Relaxed structures: Y2S3

In Y2S3, every Y atom was replaced by In, La or Lu. Each began in the structure of Y2S3, and the atoms and the lattice relaxed within its symmetry.

Y2S3 (Fddd), relaxed in PBEsol:
{"group": "Fddd", "origin": 2, "cell": {"a": 7.871, "b": 10.96, "c": 23.307}, "sites": [["S", "16e", 0.1109, 0.375, 0.875], ["S", "32h", 0.1127, 0.3702, 0.7048], ["Y", "16g", 0.125, 0.125, 0.3706], ["Y", "16g", 0.125, 0.125, 0.5402]]}

In2S3 (Fddd), relaxed in PBEsol:
{"group": "Fddd", "origin": 2, "cell": {"a": 7.49, "b": 10.718, "c": 22.575}, "sites": [["In", "16g", 0.125, 0.125, 0.3757], ["In", "16g", 0.125, 0.125, 0.5467], ["S", "16e", 0.1234, 0.375, 0.375], ["S", "32h", 0.12, 0.3637, 0.7056]]}

La2S3 (Fddd), relaxed in PBEsol:
{"group": "Fddd", "origin": 2, "cell": {"a": 8.495, "b": 11.676, "c": 24.827}, "sites": [["La", "16g", 0.125, 0.125, 0.3675], ["La", "16g", 0.125, 0.125, 0.5389], ["S", "16e", 0.0969, 0.375, 0.875], ["S", "32h", 0.1022, 0.3658, 0.7015]]}

Lu2S3 (Fddd), relaxed in PBEsol:
{"group": "Fddd", "origin": 2, "cell": {"a": 7.649, "b": 10.69, "c": 22.72}, "sites": [["Lu", "16g", 0.125, 0.125, 0.3715], ["Lu", "16g", 0.125, 0.125, 0.5406], ["S", "16e", 0.1149, 0.375, 0.875], ["S", "32h", 0.1155, 0.3713, 0.7057]]}

Lu2S3 (Fddd), relaxed in r2SCAN:
{"group": "Fddd", "origin": 2, "cell": {"a": 7.734, "b": 10.818, "c": 22.981}, "sites": [["Lu", "16g", 0.125, 0.125, 0.3711], ["Lu", "16g", 0.125, 0.125, 0.5405], ["S", "16e", 0.1125, 0.375, 0.875], ["S", "32h", 0.1142, 0.3699, 0.7052]]}

Lu2S3 (Fddd), held on the lattice of Y2S3, relaxed in PBEsol:
{"group": "Fddd", "origin": 2, "cell": {"a": 7.871, "b": 10.96, "c": 23.307}, "sites": [["Lu", "16g", 0.125, 0.125, 0.3709], ["Lu", "16g", 0.125, 0.125, 0.5407], ["S", "16e", 0.1064, 0.375, 0.875], ["S", "32h", 0.1101, 0.3668, 0.7038]]}

Lu2S3 (Fddd), held on the lattice of Y2S3, relaxed in r2SCAN:
{"group": "Fddd", "origin": 2, "cell": {"a": 7.96, "b": 11.104, "c": 23.599}, "sites": [["Lu", "16g", 0.125, 0.125, 0.3709], ["Lu", "16g", 0.125, 0.125, 0.5409], ["S", "16e", 0.1048, 0.375, 0.875], ["S", "32h", 0.1093, 0.3654, 0.7034]]}
